La2Fe2AlSn (Pnma)

The starting structure is that of LaNiAl (Pnma), with Ni replaced by Fe, and the Al on one of its sites replaced by Sn.

Method
VASP relaxed the atoms and the lattice in PBE, with PBE PAW potentials (Al, Fe_pv, Sn_d, La), a 520 eV cutoff, Gaussian smearing of 0.1 eV and 4×6×2 k-points along the computed cell's own vectors. The spins are collinear and spin–orbit coupling is left out, so no moment has an orbital part. An atom's moment is the part within a sphere round it, so the atoms' moments needn't add up to the cell's. In a test, such moments on V to Ni lay typically 0.2 to 0.4 μB from measured ordered moments. In a test, a search of spin orders like the one below ended with antiparallel spins for three in four known antiferromagnets, and with parallel ones for seven in eight ferromagnets.

Computing times, on virtual CPUs of a shared Intel Xeon server
Method | k-points | Work | Runs | Total CPU time
PBE (VASP) | 4×6×2 | 1 cell of 24 atoms, relaxed | 7 | 30 h
A total includes any relaxation, mostly from another method's geometry, and further runs for band edges, spin states, other properties or references, whose cells and meshes can differ.

The PBE formation energy is against the pure elements, each relaxed by the same method, and has no fitted corrections. In a test on known compounds, such values lay typically 0.05 eV per atom from measured enthalpies, and over 0.18 in one case of ten. It doesn't show whether the crystal is stable against other compounds.

Results
Property | Method and value
Net spin moment of the 24-atom cell | PBE gives 0.00 μB
Formation energy | PBE gives −0.213 eV/atom
Volume | PBE gives 21.57 Å³ per atom

In PBE the state given has antiparallel spins that cancel, and no gap or one of under 0.1 eV. Its spins started with sizes of 3 μB on Fe. The crystal was first relaxed from a start with parallel spins, and two other patterns of signs were then tried at that geometry. The lower lay 15 meV per atom of Fe below the first state, so it was relaxed in its turn and is the one given. The first had parallel spins, with a net moment of 11.72 μB for this cell. An order that wasn't tried may lie lower. The relaxation kept the symmetry of the atoms and their starting spins. Any distortions of under 0.02 Å were then averaged out.

Structure
The crystal is orthorhombic (Pnma). Its 24-atom cell in fractional coordinates:
a, b, c = 7.486, 4.189, 16.507 Å; α, β, γ = 90°, 90°, 90°
Al 0.5109 0.25 0.0588
Al 0.4891 0.75 0.9412
Al 0.9891 0.75 0.5588
Al 0.0109 0.25 0.4412
Fe 0.7102 0.25 0.9304
Fe 0.2898 0.75 0.0696
Fe 0.7898 0.75 0.4304
Fe 0.2102 0.25 0.5696
Fe 0.7544 0.25 0.1818
Fe 0.2456 0.75 0.8182
Fe 0.7456 0.75 0.6818
Fe 0.2544 0.25 0.3182
Sn 0.6311 0.25 0.3502
Sn 0.3689 0.75 0.6498
Sn 0.8689 0.75 0.8502
Sn 0.1311 0.25 0.1498
La 0.6673 0.25 0.5584
La 0.3327 0.75 0.4416
La 0.8327 0.75 0.0584
La 0.1673 0.25 0.9416
La 0.5374 0.25 0.7878
La 0.4626 0.75 0.2122
La 0.9626 0.75 0.2878
La 0.0374 0.25 0.7122

Spin moments in μB, in the same order of atoms:
PBE: −0.01 −0.01 0.01 0.01 1.61 1.61 −1.61 −1.61 −1.97 −1.97 1.97 1.97 0.02 0.02 −0.02 −0.02 −0.04 −0.04 0.04 0.04 0.00 0.00 0.00 0.00